Relaxed structures: Cs2IrClBr5

One point defect at a time was put into Cs2IrClBr5: Br vacancy (site 1 of 2); Cl-on-Br antisite (site 2 of 2); Cs vacancy. The perfect cell has 36 atoms. Its lattice was held, and the atoms relaxed.

A neutral Br vacancy (site 1 of 2) in Cs2IrClBr5 (I4mm), 36-atom cell, spin-polarized, relaxed in r2SCAN:
{"group": "I4mm", "cell": {"a": 10.527, "c": 22.008}, "sites": [["Br", "2a", 0, 0, 0.4896], ["Br", "4b", 0, 0.5, 0.2378], ["Br", "8d", 0, 0.2336, 0.8768], ["Br", "8d", 0, 0.2357, 0.3755], ["Br", "8d", 0, 0.2633, 0.1236], ["Br", "8d", 0, 0.2642, 0.6247], ["Cl", "2a", 0, 0, 0.2678], ["Cl", "2a", 0, 0, 0.7648], ["Cl", "4b", 0, 0.5, 0.0166], ["Cs", "8c", 0.2457, 0.2457, 0.501], ["Cs", "8c", 0.2459, 0.2459, 0.25], ["Ir", "2a", 0, 0, 0.3758], ["Ir", "2a", 0, 0, 0.867], ["Ir", "4b", 0, 0.5, 0.1243]]}

A neutral Br vacancy (site 1 of 2) in Cs2IrClBr5 (I4mm), 36-atom cell, spin-polarized, relaxed in PBEsol:
{"group": "I4mm", "cell": {"a": 10.417, "c": 21.246}, "sites": [["Br", "2a", 0, 0, 0.4921], ["Br", "4b", 0, 0.5, 0.241], ["Br", "8d", 0, 0.234, 0.8763], ["Br", "8d", 0, 0.2373, 0.3756], ["Br", "8d", 0, 0.2623, 0.1238], ["Br", "8d", 0, 0.2627, 0.6252], ["Cl", "2a", 0, 0, 0.2657], ["Cl", "2a", 0, 0, 0.7607], ["Cl", "4b", 0, 0.5, 0.0148], ["Cs", "8c", 0.2452, 0.2452, 0.5012], ["Cs", "8c", 0.2457, 0.2457, 0.2498], ["Ir", "2a", 0, 0, 0.3757], ["Ir", "2a", 0, 0, 0.8658], ["Ir", "4b", 0, 0.5, 0.1249]]}

A neutral Cl-on-Br antisite (site 2 of 2) in Cs2IrClBr5 (I4mm), 36-atom cell, spin-polarized, relaxed in r2SCAN:
36
Lattice="7.4438 -7.4438 0 -7.4438 -7.4438 0 -7.4438 0 -11.0039" pbc="T T T"
Cs -7.421 -11.192 -10.976
Cs -11.192 -7.421 -10.976
Br -0.002 -7.446 -10.762
Br -7.448 -7.448 -10.726
Br -1.751 -9.195 -8.255
Ir -0.006 -7.45 -8.258
Br -1.748 -5.69 -8.254
Br -5.69 -1.748 -8.254
Cl -5.795 -13.239 -8.249
Br -9.213 -9.213 -8.249
Br -5.688 -9.196 -8.241
Ir -7.442 -7.442 -8.246
Br -9.196 -5.688 -8.241
Br -5.673 -5.673 -8.238
Cl -7.441 -7.441 -5.902
Cl -0.002 -7.445 -5.882
Cs 0.012 -11.139 -5.496
Cs -3.696 -7.432 -5.496
Cs 3.684 -7.447 -5.538
Cs -0.003 -3.76 -5.538
Br -3.722 -11.166 -5.26
Br -3.719 -3.719 -5.228
Br -1.965 -12.914 -2.764
Ir -3.721 -11.165 -2.767
Br -5.47 -9.409 -2.764
Br 1.961 -5.483 -2.771
Br -1.959 -9.403 -2.741
Br 1.976 -9.407 -2.726
Br -5.47 -5.47 -2.733
Br -1.963 -5.468 -2.726
Ir -3.711 -3.711 -2.732
Br -1.956 -1.956 -2.738
Cl -3.719 -11.163 -0.41
Cl -3.704 -3.704 -0.365
Cs 3.725 -7.416 -0.004
Cs 0.027 -3.719 -0.004

A neutral Cl-on-Br antisite (site 2 of 2) in Cs2IrClBr5 (I4mm), 36-atom cell, spin-polarized, relaxed in PBEsol:
36
Lattice="7.3656 -7.3656 0 -7.3656 -7.3656 0 -7.3656 0 -10.6231" pbc="T T T"
Cs -7.334 -11.066 -10.586
Cs -11.066 -7.334 -10.586
Br -7.365 -7.365 -10.432
Br -0.005 -7.371 -10.434
Cl -5.729 -13.094 -7.96
Br -9.107 -9.107 -7.959
Br -5.614 -9.11 -7.961
Br -1.753 -9.118 -7.963
Ir -7.36 -7.36 -7.967
Ir -0.014 -7.38 -7.968
Br -9.11 -5.614 -7.961
Br -5.615 -5.615 -7.963
Br -1.751 -5.624 -7.964
Br -5.624 -1.751 -7.964
Cl -7.36 -7.36 -5.635
Cl -0.008 -7.373 -5.635
Cs -3.709 -14.706 -5.343
Cs -7.341 -11.075 -5.343
Cs 0.004 -11.048 -5.301
Cs -3.682 -7.362 -5.301
Br -3.671 -11.036 -5.117
Br -3.678 -3.678 -5.128
Br 1.943 -9.295 -2.655
Br -1.93 -5.422 -2.655
Br 1.942 -5.423 -2.655
Ir -3.673 -3.673 -2.663
Br -1.928 -1.928 -2.67
Br -1.931 -12.789 -2.646
Ir -3.676 -11.041 -2.649
Br -5.423 -9.297 -2.646
Br -1.931 -9.296 -2.631
Br -5.421 -5.421 -2.647
Cl -3.683 -11.048 -0.316
Cl -3.669 -3.669 -0.327
Cs 3.683 -7.363 -0.005
Cs 0.003 -3.683 -0.005

A neutral Cs vacancy in Cs2IrClBr5 (I4mm), 36-atom cell, spin-polarized, relaxed in r2SCAN:
{"group": "Fmm2", "cell": {"a": 14.888, "b": 14.888, "c": 22.008}, "sites": [["Br", "8c", 0, 0.2486, 0.2373], ["Br", "8d", 0.2494, 0, 0.4884], ["Br", "16e", 0.1177, 0.1324, 0.6246], ["Br", "16e", 0.1183, 0.1322, 0.124], ["Br", "16e", 0.1306, 0.118, 0.876], ["Br", "16e", 0.1339, 0.1178, 0.3744], ["Cl", "8c", 0, 0.2497, 0.0178], ["Cl", "8d", 0.2448, 0, 0.7688], ["Cs", "4a", 0, 0, 0.0013], ["Cs", "4a", 0, 0, 0.4986], ["Cs", "4a", 0, 0, 0.7501], ["Cs", "8b", 0.25, 0.25, 0], ["Cs", "8b", 0.25, 0.25, 0.2499], ["Ir", "8c", 0, 0.2482, 0.1252], ["Ir", "8d", 0.2495, 0, 0.8749]]}

A neutral Cs vacancy in Cs2IrClBr5 (I4mm), 36-atom cell, spin-polarized, relaxed in PBEsol:
{"group": "Fmm2", "cell": {"a": 14.731, "b": 14.731, "c": 21.246}, "sites": [["Br", "8c", 0, 0.2465, 0.2418], ["Br", "8d", 0.2484, 0, 0.4901], ["Br", "16e", 0.1177, 0.134, 0.6252], ["Br", "16e", 0.1189, 0.1289, 0.1257], ["Br", "16e", 0.1314, 0.1182, 0.373], ["Br", "16e", 0.1317, 0.1183, 0.875], ["Cl", "8c", 0, 0.247, 0.0164], ["Cl", "8d", 0.2467, 0, 0.7645], ["Cs", "4a", 0, 0, 0.001], ["Cs", "4a", 0, 0, 0.4987], ["Cs", "4a", 0, 0, 0.7496], ["Cs", "8b", 0.25, 0.25, 0.2497], ["Cs", "8b", 0.25, 0.25, 0.5], ["Ir", "8c", 0, 0.2454, 0.1267], ["Ir", "8d", 0.2487, 0, 0.3734]]}
